Relaxed structures: NiGa5

In NiGa5, one Ni atom in 4 was replaced by Mn, Cu or Au. All runs used one cell of 24 atoms, in which the atoms and the lattice relaxed.

NiGa5 (I4/mcm), relaxed in HISS:
{"group": "I4/mcm", "cell": {"a": 6.235, "c": 9.637}, "sites": [["Ga", "4c", 0, 0, 0], ["Ga", "16l", 0.1508, 0.3492, 0.3573], ["Ni", "4a", 0, 0, 0.25]]}

Mn substituting for Ni in NiGa5 (I4/mcm), 1 in 4, relaxed in r2SCAN:
{"group": "P422", "cell": {"a": 6.352, "c": 9.411}, "sites": [["Ga", "2g", 0, 0, 0.2515], ["Ga", "2h", 0.5, 0.5, 0.2463], ["Ga", "8p", 0.1489, 0.343, 0.1043], ["Ga", "8p", 0.1544, 0.3507, 0.3918], ["Mn", "1a", 0, 0, 0], ["Ni", "1b", 0, 0, 0.5], ["Ni", "1c", 0.5, 0.5, 0], ["Ni", "1d", 0.5, 0.5, 0.5]]}

Mn substituting for Ni in NiGa5 (I4/mcm), 1 in 4, relaxed in PBEsol:
{"group": "P422", "cell": {"a": 6.263, "c": 9.554}, "sites": [["Ga", "2g", 0, 0, 0.2514], ["Ga", "2h", 0.5, 0.5, 0.2466], ["Ga", "8p", 0.1491, 0.3441, 0.1056], ["Ga", "8p", 0.1544, 0.3505, 0.3913], ["Mn", "1a", 0, 0, 0], ["Ni", "1b", 0, 0, 0.5], ["Ni", "1c", 0.5, 0.5, 0], ["Ni", "1d", 0.5, 0.5, 0.5]]}

Mn substituting for Ni in NiGa5 (I4/mcm), 1 in 4, relaxed in r2SCAN+rVV10:
{"group": "P422", "cell": {"a": 6.308, "c": 9.414}, "sites": [["Ga", "2g", 0, 0, 0.2515], ["Ga", "2h", 0.5, 0.5, 0.2464], ["Ga", "8p", 0.1491, 0.3435, 0.1048], ["Ga", "8p", 0.1543, 0.3508, 0.3916], ["Mn", "1a", 0, 0, 0], ["Ni", "1b", 0, 0, 0.5], ["Ni", "1c", 0.5, 0.5, 0], ["Ni", "1d", 0.5, 0.5, 0.5]]}

Mn substituting for Ni in NiGa5 (I4/mcm), 1 in 4, relaxed in HSE06:
{"group": "P422", "cell": {"a": 6.396, "c": 9.398}, "sites": [["Ga", "2g", 0, 0, 0.2512], ["Ga", "2h", 0.5, 0.5, 0.2459], ["Ga", "8p", 0.1497, 0.3405, 0.1043], ["Ga", "8p", 0.1555, 0.3495, 0.3916], ["Mn", "1a", 0, 0, 0], ["Ni", "1b", 0, 0, 0.5], ["Ni", "1c", 0.5, 0.5, 0], ["Ni", "1d", 0.5, 0.5, 0.5]]}

Mn substituting for Ni in NiGa5 (I4/mcm), 1 in 4, relaxed in HISS:
{"group": "P422", "cell": {"a": 6.376, "c": 9.275}, "sites": [["Ga", "2g", 0, 0, 0.2509], ["Ga", "2h", 0.5, 0.5, 0.2461], ["Ga", "8p", 0.1505, 0.3399, 0.1037], ["Ga", "8p", 0.1554, 0.3493, 0.3919], ["Mn", "1a", 0, 0, 0], ["Ni", "1b", 0, 0, 0.5], ["Ni", "1c", 0.5, 0.5, 0], ["Ni", "1d", 0.5, 0.5, 0.5]]}

Cu substituting for Ni in NiGa5 (I4/mcm), 1 in 4, relaxed in r2SCAN:
{"group": "P422", "cell": {"a": 6.286, "c": 9.684}, "sites": [["Cu", "1a", 0, 0, 0], ["Ga", "2g", 0, 0, 0.2524], ["Ga", "2h", 0.5, 0.5, 0.2521], ["Ga", "8p", 0.1504, 0.35, 0.394], ["Ga", "8p", 0.1538, 0.3547, 0.1091], ["Ni", "1b", 0, 0, 0.5], ["Ni", "1c", 0.5, 0.5, 0], ["Ni", "1d", 0.5, 0.5, 0.5]]}

Cu substituting for Ni in NiGa5 (I4/mcm), 1 in 4, relaxed in PBEsol:
{"group": "P422", "cell": {"a": 6.249, "c": 9.697}, "sites": [["Cu", "1a", 0, 0, 0], ["Ga", "2g", 0, 0, 0.2523], ["Ga", "2h", 0.5, 0.5, 0.2521], ["Ga", "8p", 0.1507, 0.3496, 0.3933], ["Ga", "8p", 0.154, 0.354, 0.1096], ["Ni", "1b", 0, 0, 0.5], ["Ni", "1c", 0.5, 0.5, 0], ["Ni", "1d", 0.5, 0.5, 0.5]]}

Cu substituting for Ni in NiGa5 (I4/mcm), 1 in 4, relaxed in r2SCAN+rVV10:
{"group": "P422", "cell": {"a": 6.252, "c": 9.659}, "sites": [["Cu", "1a", 0, 0, 0], ["Ga", "2g", 0, 0, 0.2523], ["Ga", "2h", 0.5, 0.5, 0.2521], ["Ga", "8p", 0.1504, 0.35, 0.3937], ["Ga", "8p", 0.1537, 0.3545, 0.1094], ["Ni", "1b", 0, 0, 0.5], ["Ni", "1c", 0.5, 0.5, 0], ["Ni", "1d", 0.5, 0.5, 0.5]]}

Cu substituting for Ni in NiGa5 (I4/mcm), 1 in 4, relaxed in HSE06:
{"group": "P422", "cell": {"a": 6.313, "c": 9.764}, "sites": [["Cu", "1a", 0, 0, 0], ["Ga", "2g", 0, 0, 0.2531], ["Ga", "2h", 0.5, 0.5, 0.2525], ["Ga", "8p", 0.1511, 0.3496, 0.394], ["Ga", "8p", 0.1548, 0.3547, 0.1094], ["Ni", "1b", 0, 0, 0.5], ["Ni", "1c", 0.5, 0.5, 0], ["Ni", "1d", 0.5, 0.5, 0.5]]}

Cu substituting for Ni in NiGa5 (I4/mcm), 1 in 4, relaxed in HISS:
{"group": "P422", "cell": {"a": 6.268, "c": 9.701}, "sites": [["Cu", "1a", 0, 0, 0], ["Ga", "2g", 0, 0, 0.2532], ["Ga", "2h", 0.5, 0.5, 0.2526], ["Ga", "8p", 0.1511, 0.3497, 0.394], ["Ga", "8p", 0.1548, 0.355, 0.1096], ["Ni", "1b", 0, 0, 0.5], ["Ni", "1c", 0.5, 0.5, 0], ["Ni", "1d", 0.5, 0.5, 0.5]]}

Au substituting for Ni in NiGa5 (I4/mcm), 1 in 4, relaxed in r2SCAN:
{"group": "P422", "cell": {"a": 6.339, "c": 9.76}, "sites": [["Au", "1a", 0, 0, 0], ["Ga", "2g", 0, 0, 0.2595], ["Ga", "2h", 0.5, 0.5, 0.2543], ["Ga", "8p", 0.1513, 0.3506, 0.3952], ["Ga", "8p", 0.1572, 0.366, 0.1122], ["Ni", "1b", 0, 0, 0.5], ["Ni", "1c", 0.5, 0.5, 0], ["Ni", "1d", 0.5, 0.5, 0.5]]}

Au substituting for Ni in NiGa5 (I4/mcm), 1 in 4, relaxed in PBEsol:
{"group": "P422", "cell": {"a": 6.3, "c": 9.774}, "sites": [["Au", "1a", 0, 0, 0], ["Ga", "2g", 0, 0, 0.2593], ["Ga", "2h", 0.5, 0.5, 0.2544], ["Ga", "8p", 0.1515, 0.3503, 0.3945], ["Ga", "8p", 0.1576, 0.3652, 0.1126], ["Ni", "1b", 0, 0, 0.5], ["Ni", "1c", 0.5, 0.5, 0], ["Ni", "1d", 0.5, 0.5, 0.5]]}

Au substituting for Ni in NiGa5 (I4/mcm), 1 in 4, relaxed in r2SCAN+rVV10:
{"group": "P422", "cell": {"a": 6.304, "c": 9.735}, "sites": [["Au", "1a", 0, 0, 0], ["Ga", "2g", 0, 0, 0.2594], ["Ga", "2h", 0.5, 0.5, 0.2543], ["Ga", "8p", 0.1513, 0.3505, 0.3949], ["Ga", "8p", 0.1572, 0.3658, 0.1125], ["Ni", "1b", 0, 0, 0.5], ["Ni", "1c", 0.5, 0.5, 0], ["Ni", "1d", 0.5, 0.5, 0.5]]}

Au substituting for Ni in NiGa5 (I4/mcm), 1 in 4, relaxed in HSE06:
{"group": "P422", "cell": {"a": 6.361, "c": 9.828}, "sites": [["Au", "1a", 0, 0, 0], ["Ga", "2g", 0, 0, 0.2596], ["Ga", "2h", 0.5, 0.5, 0.2545], ["Ga", "8p", 0.1519, 0.3501, 0.395], ["Ga", "8p", 0.1574, 0.365, 0.1122], ["Ni", "1b", 0, 0, 0.5], ["Ni", "1c", 0.5, 0.5, 0], ["Ni", "1d", 0.5, 0.5, 0.5]]}

Au substituting for Ni in NiGa5 (I4/mcm), 1 in 4, relaxed in HISS:
{"group": "P422", "cell": {"a": 6.317, "c": 9.761}, "sites": [["Au", "1a", 0, 0, 0], ["Ga", "2g", 0, 0, 0.2598], ["Ga", "2h", 0.5, 0.5, 0.2544], ["Ga", "8p", 0.1521, 0.3502, 0.3951], ["Ga", "8p", 0.1573, 0.3655, 0.1123], ["Ni", "1b", 0, 0, 0.5], ["Ni", "1c", 0.5, 0.5, 0], ["Ni", "1d", 0.5, 0.5, 0.5]]}
